Relaxed structures: TiV3O8

One point defect at a time was put into TiV3O8: O vacancy (site 4 of 8); V vacancy (site 1 of 3). The perfect cell has 24 atoms. Its lattice was held, and the atoms relaxed.

A neutral O vacancy (site 4 of 8) in TiV3O8 (Pm), 24-atom cell, spin-polarized, relaxed in r2SCAN:
23
Lattice="-5.7583 3.6734 0.0364 5.7583 3.6734 -0.0364 0.0528 3.6734 -8.9006" pbc="T T T"
O 0.095 7.343 -8.168
V -0.151 5.594 -7.63
V -0.151 9.093 -7.63
O 3.974 5.598 -7.065
O -1.784 5.415 -7.029
O 1.124 5.31 -6.414
O -4.634 5.703 -6.378
Ti -2.998 5.524 -5.653
Ti 2.76 5.489 -5.69
O -2.617 7.343 -5.17
O 2.965 7.343 -5.211
O -2.971 5.505 -3.687
O 2.787 5.508 -3.723
V 2.979 3.67 -3.256
V -2.663 3.67 -3.237
O -1.161 7.343 -2.581
O -1.156 3.67 -2.408
O -3.981 3.67 -2.044
O 1.775 3.67 -1.955
V 0.172 7.343 -1.433
V 0.193 3.67 -1.159
O 0.027 1.619 -0.576
O 0.027 5.721 -0.576

A neutral O vacancy (site 4 of 8) in TiV3O8 (Pm), 24-atom cell, spin-polarized, relaxed in PBEsol:
23
Lattice="-5.8209 3.7476 0.0306 5.8209 3.7476 -0.0306 0.0461 3.7476 -8.6342" pbc="T T T"
O 0.022 7.492 -7.881
V -0.132 5.72 -7.405
V -0.132 9.263 -7.405
O -1.738 5.473 -6.774
O 4.083 5.763 -6.805
O 1.161 5.413 -6.268
O -4.66 5.823 -6.238
Ti -3.022 5.624 -5.481
Ti 2.799 5.611 -5.511
O -2.746 7.492 -5.059
O 2.768 7.492 -5.073
O -2.81 5.617 -3.564
O 3.011 5.618 -3.595
V 3.035 3.744 -3.177
V -2.742 3.744 -3.149
O -1.224 7.492 -2.367
O -1.25 3.744 -2.207
O -4.139 3.744 -2.109
O 1.68 3.744 -2.035
V 0.156 7.492 -1.313
V 0.156 3.744 -1.141
O 0.098 1.715 -0.582
O 0.098 5.772 -0.582

A neutral V vacancy (site 1 of 3) in TiV3O8 (Pm), 24-atom cell, spin-polarized, relaxed in r2SCAN:
23
Lattice="-5.7583 3.6734 0.0364 5.7583 3.6734 -0.0364 0.0528 3.6734 -8.9006" pbc="T T T"
O 0.48 3.673 -8.176
O 0.07 7.347 -7.945
V -0.034 5.58 -7.794
V -0.034 9.114 -7.794
O 4.302 5.654 -6.963
O -1.457 5.366 -6.926
O 1.389 5.529 -6.601
O 1.389 9.164 -6.601
Ti -2.885 5.527 -5.662
Ti 2.873 5.494 -5.698
O -2.587 7.347 -5.228
O 3.116 7.347 -5.149
O -3.128 5.537 -3.687
O 2.63 5.483 -3.723
V -2.9 3.673 -3.212
V 2.963 3.673 -3.15
O -1.517 3.673 -2.497
O -1.199 7.347 -2.487
O -4.184 3.673 -1.923
O 1.977 3.673 -1.923
V 0.066 7.347 -1.11
O -0.374 1.667 -0.68
O -0.374 5.68 -0.68

A neutral V vacancy (site 1 of 3) in TiV3O8 (Pm), 24-atom cell, spin-polarized, relaxed in PBEsol:
23
Lattice="-5.8209 3.7476 0.0306 5.8209 3.7476 -0.0306 0.0461 3.7476 -8.6342" pbc="T T T"
O 0.015 3.748 -7.825
V 0.005 5.72 -7.555
O 0.018 7.495 -7.592
V 0.005 9.27 -7.555
O -1.532 5.586 -6.729
O -1.532 9.404 -6.729
O 1.385 5.579 -6.48
O 1.385 9.412 -6.48
Ti 2.931 5.624 -5.558
Ti -2.89 5.619 -5.527
O 3.016 7.495 -5.077
O -2.823 7.495 -5.049
O -2.852 5.619 -3.572
O 2.969 5.623 -3.603
V -2.884 3.748 -3.081
V 2.971 3.748 -3.128
O 1.645 3.748 -2.29
O -1.614 3.748 -2.162
O -4.362 3.748 -2.062
O 4.396 3.748 -2.022
V 0.041 7.495 -1.071
O 0.104 1.795 -0.65
O 0.104 5.7 -0.65
